Crystal record: PbMn5S6 (P3m1)

This crystal was built from PbCd5S6 (P3m1; itself made from CdS by substitution) by replacing Cd by Mn.

PBEsol: plane-wave DFT (VASP), gave the structure
PET-OMat-S: machine-learned potential, relaxed for itself

Computing times, on virtual CPUs of a shared Intel Xeon server
Method | k-points | One run
PBEsol (VASP) | 9×9×2 | 4.8 min on 8 CPUs
PET-OMat-S | n/a | under 1 s on 1 CPU
One run is the wall time to compute the 12-atom cell from scratch, at fixed geometry with those k-points, plus any analysis of its bands, orbitals and charges, which differs between methods.

A machine-learned potential finds that this structure, once disturbed, distorts and gains at least 29 meV per atom. The formation energy's elemental references include antiferromagnetic fcc Mn and the S8 molecule. The density of states is a broadened average over interpolated bands, and can be 20% or more from the value at the Fermi level itself. The spins were started parallel, and another order may lie lower.

The crystal is trigonal (P3m1). Its primitive cell in extended XYZ format, in Å:
12
Lattice="3.8777 0 0 -1.9389 3.3582 0 0 0 20.3643" pbc="T T T"
S 0 0 2.639
S 0 2.239 5.782
S 1.939 1.119 8.929
S 0 0 12.035
S 0 2.239 16.765
S 1.939 1.119 19.856
Mn 0 0 0.268
Mn 0 2.239 3.415
Mn 1.939 1.119 6.559
Mn 0 0 9.737
Mn 1.939 1.119 17.465
Pb 0 2.239 13.646

Property | PBEsol | PET-OMat-S
Formation energy (eV/atom) | −0.349 | −0.489
Spin moment per atom (μB) | 1.92 | n/a
Volume per atom (Å³) | 22.10 | 24.18
Density of states within 0.4 eV of E_F (states/eV per atom) | 0.55 | n/a

It has no band gap in PBEsol, and the states at the Fermi level are mainly Mn d.

At 0 K, PET-OMat-S finds a vibration that is very soft or unstable.